Relaxed structures: MgCdGa2Al2O8

A uniaxial stress strained MgCdGa2Al2O8 along [100]. Positive strain is tensile. Indices refer to the conventional cell of the ordered crystal (Imm2). The atoms and the rest of the lattice relaxed, so that the only stress is the imposed one.

MgCdGa2Al2O8 (Imm2), -2% uniaxial strain along [100], relaxed in r2SCAN (VASP):
{"group": "Imm2", "cell": {"a": 5.741, "b": 5.974, "c": 8.494}, "sites": [["Al", "4c", 0.2491, 0, 0.7497], ["Cd", "2a", 0, 0, 0.1336], ["Ga", "4d", 0, 0.25, 0.4999], ["Mg", "2b", 0, 0.5, 0.8727], ["O", "4c", 0.222, 0.5, 0.4739], ["O", "4c", 0.2316, 0, 0.5184], ["O", "4d", 0, 0.2201, 0.7393], ["O", "4d", 0, 0.2938, 0.2656]]}

MgCdGa2Al2O8 (Imm2), -2% uniaxial strain along [100], relaxed in PBEsol (VASP):
{"group": "Imm2", "cell": {"a": 5.75, "b": 5.976, "c": 8.509}, "sites": [["Al", "4c", 0.2487, 0, 0.7494], ["Cd", "2a", 0, 0, 0.1331], ["Ga", "4d", 0, 0.2498, 0.5001], ["Mg", "2b", 0, 0.5, 0.8724], ["O", "4c", 0.2221, 0.5, 0.4743], ["O", "4c", 0.2316, 0, 0.5185], ["O", "4d", 0, 0.2203, 0.7394], ["O", "4d", 0, 0.2928, 0.2656]]}

MgCdGa2Al2O8 (Imm2), -1% uniaxial strain along [100], relaxed in r2SCAN (VASP):
{"group": "Imm2", "cell": {"a": 5.799, "b": 5.976, "c": 8.442}, "sites": [["Al", "4c", 0.2493, 0, 0.7497], ["Cd", "2a", 0, 0, 0.1319], ["Ga", "4d", 0, 0.2499, 0.5], ["Mg", "2b", 0, 0.5, 0.8736], ["O", "4c", 0.2203, 0.5, 0.4746], ["O", "4c", 0.2305, 0, 0.518], ["O", "4d", 0, 0.2195, 0.7402], ["O", "4d", 0, 0.2942, 0.2648]]}

MgCdGa2Al2O8 (Imm2), -1% uniaxial strain along [100], relaxed in PBEsol (VASP):
{"group": "Imm2", "cell": {"a": 5.809, "b": 5.979, "c": 8.456}, "sites": [["Al", "4c", 0.2489, 0, 0.7494], ["Cd", "2a", 0, 0, 0.1315], ["Ga", "4d", 0, 0.2497, 0.5002], ["Mg", "2b", 0, 0.5, 0.8733], ["O", "4c", 0.2205, 0.5, 0.4751], ["O", "4c", 0.2305, 0, 0.518], ["O", "4d", 0, 0.2196, 0.7402], ["O", "4d", 0, 0.2933, 0.2647]]}

MgCdGa2Al2O8 (Imm2), +1% uniaxial strain along [100], relaxed in r2SCAN (VASP):
{"group": "Imm2", "cell": {"a": 5.916, "b": 5.98, "c": 8.34}, "sites": [["Al", "4c", 0.2499, 0.5, 0.7496], ["Cd", "2b", 0, 0.5, 0.1281], ["Ga", "4d", 0, 0.2503, 0.5003], ["Mg", "2a", 0, 0, 0.8754], ["O", "4c", 0.2171, 0, 0.4761], ["O", "4c", 0.2285, 0.5, 0.5172], ["O", "4d", 0, 0.2052, 0.2631], ["O", "4d", 0, 0.2817, 0.742]]}

MgCdGa2Al2O8 (Imm2), +1% uniaxial strain along [100], relaxed in PBEsol (VASP):
{"group": "Imm2", "cell": {"a": 5.926, "b": 5.984, "c": 8.351}, "sites": [["Al", "4c", 0.2493, 0.5, 0.7494], ["Cd", "2b", 0, 0.5, 0.128], ["Ga", "4d", 0, 0.2505, 0.5004], ["Mg", "2a", 0, 0, 0.8751], ["O", "4c", 0.2173, 0, 0.4766], ["O", "4c", 0.2283, 0.5, 0.517], ["O", "4d", 0, 0.2059, 0.2629], ["O", "4d", 0, 0.2816, 0.7421]]}

MgCdGa2Al2O8 (Imm2), +2% uniaxial strain along [100], relaxed in r2SCAN (VASP):
{"group": "Imm2", "cell": {"a": 5.975, "b": 5.983, "c": 8.288}, "sites": [["Al", "4c", 0.2498, 0, 0.2496], ["Cd", "2b", 0, 0.5, 0.1261], ["Ga", "4d", 0, 0.2504, 0.5004], ["Mg", "2a", 0, 0, 0.8763], ["O", "4c", 0.2156, 0, 0.4769], ["O", "4c", 0.2274, 0.5, 0.5167], ["O", "4d", 0, 0.2049, 0.2622], ["O", "4d", 0, 0.2823, 0.743]]}

MgCdGa2Al2O8 (Imm2), +2% uniaxial strain along [100], relaxed in PBEsol (VASP):
{"group": "Imm2", "cell": {"a": 5.985, "b": 5.986, "c": 8.297}, "sites": [["Al", "4c", 0.2495, 0.5, 0.7494], ["Cd", "2b", 0, 0.5, 0.1261], ["Ga", "4d", 0, 0.2506, 0.5005], ["Mg", "2a", 0, 0, 0.8761], ["O", "4c", 0.2159, 0, 0.4775], ["O", "4c", 0.2272, 0.5, 0.5165], ["O", "4d", 0, 0.2055, 0.262], ["O", "4d", 0, 0.2822, 0.743]]}

MgCdGa2Al2O8 (Imm2), +2% uniaxial strain along [100], other dimensions held, relaxed in r2SCAN (VASP):
{"group": "Imm2", "cell": {"a": 5.975, "b": 5.976, "c": 8.392}, "sites": [["Al", "4c", 0.2498, 0, 0.2497], ["Cd", "2b", 0, 0.5, 0.1257], ["Ga", "4d", 0, 0.2504, 0.5003], ["Mg", "2a", 0, 0, 0.8764], ["O", "4c", 0.2164, 0, 0.4757], ["O", "4c", 0.2281, 0.5, 0.518], ["O", "4d", 0, 0.2059, 0.2634], ["O", "4d", 0, 0.2816, 0.7419]]}

MgCdGa2Al2O8 (Imm2), +2% uniaxial strain along [100], other dimensions held, relaxed in PBEsol (VASP):
{"group": "Imm2", "cell": {"a": 5.981, "b": 5.985, "c": 8.404}, "sites": [["Al", "4d", 0, 0.2505, 0.0005], ["Cd", "2b", 0, 0.5, 0.6244], ["Ga", "4c", 0.2493, 0.5, 0.2496], ["Mg", "2a", 0, 0, 0.3738], ["O", "4c", 0.2066, 0, 0.9868], ["O", "4c", 0.2184, 0.5, 0.0081], ["O", "4d", 0, 0.2167, 0.7738], ["O", "4d", 0, 0.2721, 0.2322]]}
